Cs2MgGe (Cmcm)

Cs2MgGe was derived from Cs2MgPb (Cmcm) by replacing Pb by Ge.

Method
The geometry is from r2SCAN (VASP, 500 eV cutoff) under symmetry constraints. Values from the hybrid HSE06 (VASP), PBEsol (VASP) and the machine-learned potential MACE-MPA-0 follow a separate relaxation.

Computing times, on virtual CPUs of a shared Intel Xeon server
Method | k-points | One run
r2SCAN (VASP) | 4×4×4 | not given
r2SCAN (GPAW) | 4×4×4 | 5.4 min on 8 CPUs
PBEsol (VASP) | 4×4×4 | not given
MS2 (GPAW) | 4×4×4 | 8.1 min on 2 CPUs
B3LYP (VASP) | 2×2×2 | not given
HSE06 (VASP) | 3×3×3 | not given
MACE-MPA-0 | n/a | under 1 s on 1 CPU
One run is the wall time to compute the 8-atom cell from scratch, at fixed geometry with those k-points, plus any analysis of its bands, orbitals and charges, which differs between methods. Semilocal runs correct the energies, forces and stresses of HSE06 (VASP) for a coarse k-mesh, and a single run's time leaves them out.

The HSE06 k-mesh is coarse, which can put its gap about 0.05 eV off.

Structure
The crystal is orthorhombic, Cmcm (No. 63), with a = 11.824 Å, b = 8.622 Å, c = 6.720 Å. Its sites are Mg 4a (0, 0, 0); Cs 8g (0.1673, 0.366, 1/4); Ge 4c (0, 0.231, 3/4).

Properties
Property | r2SCAN | HSE06 | PBEsol | MACE-MPA-0
Band gap (eV) | 0.42 | 0.47 | 0.14 | n/a
Formation energy (eV/atom) | −0.155 | −0.072 | −0.090 | −0.043
Volume per atom (Å³) | 42.82 | 43.27 | 40.69 | 44.57
Bulk modulus (GPa) | 13 | n/a | 12 | 13
Harmonic-mean electron mass (m_e) | 0.168 | n/a | n/a | n/a
Harmonic-mean hole mass (m_e) | 0.88 | n/a | n/a | n/a
Shear modulus (GPa) | 5 | n/a | 5 | 7
Debye temperature from elasticity (K) | 115 | n/a | 116 | 136
Highest TO phonon at Γ (cm⁻¹) | n/a | n/a | 322 | 276

In r2SCAN the gap is direct; the valence edge is mainly Ge p; the conduction edge is mainly Ge s, Cs s and Ge p. The hybrid B3LYP in the program VASP disagrees on the band gap, giving 0.94 eV.

Stability
At 0 K, PBEsol finds no imaginary vibration at the zone centre.